Relaxed structures: Ti3VO8

Biaxial strain was applied to Ti3VO8 in the (001) plane. Positive strain is tensile. Indices refer to the conventional cell of the ordered crystal (Cm). The atoms and the rest of the lattice relaxed, so that the only stress is the imposed one.

Ti3VO8 (Cm), spin-polarized, relaxed in r2SCAN (VASP):
{"group": "Cm", "cell": {"a": 12.205, "b": 3.741, "c": 6.513, "beta": 106.99}, "sites": [["O", "2a", 0.0575, 0, 0.367], ["O", "2a", 0.1325, 0, 0.005], ["O", "2a", 0.1407, 0.5, 0.7039], ["O", "2a", 0.2367, 0.5, 0.3497], ["O", "2a", 0.2624, 0, 0.6487], ["O", "2a", 0.3616, 0, 0.2862], ["O", "2a", 0.3648, 0.5, 0.9878], ["O", "2a", 0.4414, 0.5, 0.6251], ["Ti", "2a", 0.1023, 0, 0.7108], ["Ti", "2a", 0.196, 0, 0.2877], ["Ti", "2a", 0.4006, 0.5, 0.3054], ["V", "2a", 0.3034, 0.5, 0.7227]]}

Ti3VO8 (Cm), spin-polarized, relaxed in PBEsol (Quantum ESPRESSO):
{"group": "Cm", "cell": {"a": 12.142, "b": 3.725, "c": 6.495, "beta": 107.08}, "sites": [["O", "2a", 0.0573, 0, 0.367], ["O", "2a", 0.1321, 0, 0.0045], ["O", "2a", 0.1412, 0.5, 0.7011], ["O", "2a", 0.2361, 0.5, 0.3508], ["O", "2a", 0.2641, 0, 0.6511], ["O", "2a", 0.3613, 0, 0.2864], ["O", "2a", 0.3635, 0.5, 0.988], ["O", "2a", 0.4408, 0.5, 0.627], ["Ti", "2a", 0.1031, 0, 0.7102], ["Ti", "2a", 0.1958, 0, 0.287], ["Ti", "2a", 0.4001, 0.5, 0.3054], ["V", "2a", 0.3044, 0.5, 0.7217]]}

Ti3VO8 (Cm), -1% biaxial strain in the (001) plane, spin-polarized, relaxed in r2SCAN (VASP):
{"group": "Cm", "cell": {"a": 12.083, "b": 3.703, "c": 6.56, "beta": 106.8}, "sites": [["O", "2a", 0.0581, 0, 0.3701], ["O", "2a", 0.1301, 0, 0.004], ["O", "2a", 0.1412, 0.5, 0.7056], ["O", "2a", 0.2356, 0.5, 0.3477], ["O", "2a", 0.2639, 0, 0.65], ["O", "2a", 0.3612, 0, 0.2833], ["O", "2a", 0.367, 0.5, 0.9896], ["O", "2a", 0.4406, 0.5, 0.6231], ["Ti", "2a", 0.1024, 0, 0.712], ["Ti", "2a", 0.1941, 0, 0.2838], ["Ti", "2a", 0.4002, 0.5, 0.3042], ["V", "2a", 0.3056, 0.5, 0.7266]]}

Ti3VO8 (Cm), -1% biaxial strain in the (001) plane, spin-polarized, relaxed in PBEsol (Quantum ESPRESSO):
{"group": "Cm", "cell": {"a": 12.02, "b": 3.688, "c": 6.544, "beta": 106.9}, "sites": [["O", "2a", 0.058, 0, 0.3706], ["O", "2a", 0.1295, 0, 0.0034], ["O", "2a", 0.1418, 0.5, 0.7029], ["O", "2a", 0.2352, 0.5, 0.3493], ["O", "2a", 0.2656, 0, 0.6528], ["O", "2a", 0.3607, 0, 0.283], ["O", "2a", 0.3659, 0.5, 0.9895], ["O", "2a", 0.4401, 0.5, 0.6246], ["Ti", "2a", 0.1032, 0, 0.7116], ["Ti", "2a", 0.1938, 0, 0.2829], ["Ti", "2a", 0.3997, 0.5, 0.3038], ["V", "2a", 0.3066, 0.5, 0.7255]]}

Ti3VO8 (Cm), -2% biaxial strain in the (001) plane, spin-polarized, relaxed in r2SCAN (VASP):
{"group": "Cm", "cell": {"a": 11.961, "b": 3.666, "c": 6.617, "beta": 106.59}, "sites": [["O", "2a", 0.059, 0, 0.3738], ["O", "2a", 0.1271, 0, 0.0019], ["O", "2a", 0.142, 0.5, 0.7079], ["O", "2a", 0.2343, 0.5, 0.3444], ["O", "2a", 0.2656, 0, 0.6526], ["O", "2a", 0.3605, 0, 0.2799], ["O", "2a", 0.3695, 0.5, 0.9922], ["O", "2a", 0.4397, 0.5, 0.6206], ["Ti", "2a", 0.1025, 0, 0.7127], ["Ti", "2a", 0.1919, 0, 0.2782], ["Ti", "2a", 0.3999, 0.5, 0.3038], ["V", "2a", 0.308, 0.5, 0.7319]]}

Ti3VO8 (Cm), -2% biaxial strain in the (001) plane, spin-polarized, relaxed in PBEsol (Quantum ESPRESSO):
{"group": "Cm", "cell": {"a": 11.899, "b": 3.65, "c": 6.604, "beta": 106.68}, "sites": [["O", "2a", 0.059, 0, 0.3748], ["O", "2a", 0.1263, 0, 0.0013], ["O", "2a", 0.1427, 0.5, 0.7051], ["O", "2a", 0.2338, 0.5, 0.3464], ["O", "2a", 0.2674, 0, 0.6559], ["O", "2a", 0.3598, 0, 0.279], ["O", "2a", 0.3687, 0.5, 0.9919], ["O", "2a", 0.4391, 0.5, 0.6219], ["Ti", "2a", 0.1033, 0, 0.7125], ["Ti", "2a", 0.1915, 0, 0.2771], ["Ti", "2a", 0.3994, 0.5, 0.3032], ["V", "2a", 0.3089, 0.5, 0.7309]]}

Ti3VO8 (Cm), -3% biaxial strain in the (001) plane, spin-polarized, relaxed in r2SCAN (VASP):
{"group": "Cm", "cell": {"a": 11.839, "b": 3.629, "c": 6.69, "beta": 106.32}, "sites": [["O", "2a", 0.0615, 0, 0.3821], ["O", "2a", 0.1274, 0, 0.0037], ["O", "2a", 0.1405, 0.5, 0.7238], ["O", "2a", 0.232, 0.5, 0.3424], ["O", "2a", 0.2678, 0, 0.6609], ["O", "2a", 0.3568, 0, 0.2895], ["O", "2a", 0.3766, 0.5, 0.0019], ["O", "2a", 0.4397, 0.5, 0.6221], ["Ti", "2a", 0.1003, 0, 0.6953], ["Ti", "2a", 0.3109, 0.5, 0.7302], ["Ti", "2a", 0.3974, 0.5, 0.2878], ["V", "2a", 0.1891, 0, 0.2603]]}

Ti3VO8 (Cm), -3% biaxial strain in the (001) plane, spin-polarized, relaxed in PBEsol (Quantum ESPRESSO):
{"group": "Cm", "cell": {"a": 11.777, "b": 3.613, "c": 6.681, "beta": 106.43}, "sites": [["O", "2a", 0.0621, 0, 0.3813], ["O", "2a", 0.1281, 0, 0.0042], ["O", "2a", 0.1414, 0.5, 0.7253], ["O", "2a", 0.2301, 0.5, 0.3388], ["O", "2a", 0.2682, 0, 0.6589], ["O", "2a", 0.356, 0, 0.2923], ["O", "2a", 0.3777, 0.5, 0.0025], ["O", "2a", 0.4396, 0.5, 0.6207], ["Ti", "2a", 0.1005, 0, 0.696], ["Ti", "2a", 0.3114, 0.5, 0.7313], ["Ti", "2a", 0.3967, 0.5, 0.2874], ["V", "2a", 0.1882, 0, 0.2614]]}

Ti3VO8 (Cm), -3% biaxial strain in the (001) plane, other dimensions held, spin-polarized, relaxed in r2SCAN (VASP):
{"group": "Cm", "cell": {"a": 11.839, "b": 3.629, "c": 6.497, "beta": 106.51}, "sites": [["O", "2a", 0.0593, 0, 0.3759], ["O", "2a", 0.1234, 0, 0.0035], ["O", "2a", 0.1419, 0.5, 0.7105], ["O", "2a", 0.2348, 0.5, 0.349], ["O", "2a", 0.266, 0, 0.6507], ["O", "2a", 0.3601, 0, 0.2745], ["O", "2a", 0.3732, 0.5, 0.9918], ["O", "2a", 0.4393, 0.5, 0.6206], ["Ti", "2a", 0.1019, 0, 0.7128], ["Ti", "2a", 0.1926, 0, 0.2812], ["Ti", "2a", 0.3997, 0.5, 0.3008], ["V", "2a", 0.3077, 0.5, 0.7289]]}

Ti3VO8 (Cm), -3% biaxial strain in the (001) plane, other dimensions held, spin-polarized, relaxed in PBEsol (Quantum ESPRESSO):
{"group": "Cm", "cell": {"a": 11.777, "b": 3.613, "c": 6.479, "beta": 106.6}, "sites": [["O", "2a", 0.0593, 0, 0.3768], ["O", "2a", 0.1221, 0, 0.003], ["O", "2a", 0.1425, 0.5, 0.7079], ["O", "2a", 0.2345, 0.5, 0.3515], ["O", "2a", 0.2678, 0, 0.6537], ["O", "2a", 0.3594, 0, 0.2734], ["O", "2a", 0.3723, 0.5, 0.9916], ["O", "2a", 0.439, 0.5, 0.6218], ["Ti", "2a", 0.1029, 0, 0.7126], ["Ti", "2a", 0.1923, 0, 0.2802], ["Ti", "2a", 0.3993, 0.5, 0.3001], ["V", "2a", 0.3086, 0.5, 0.7273]]}
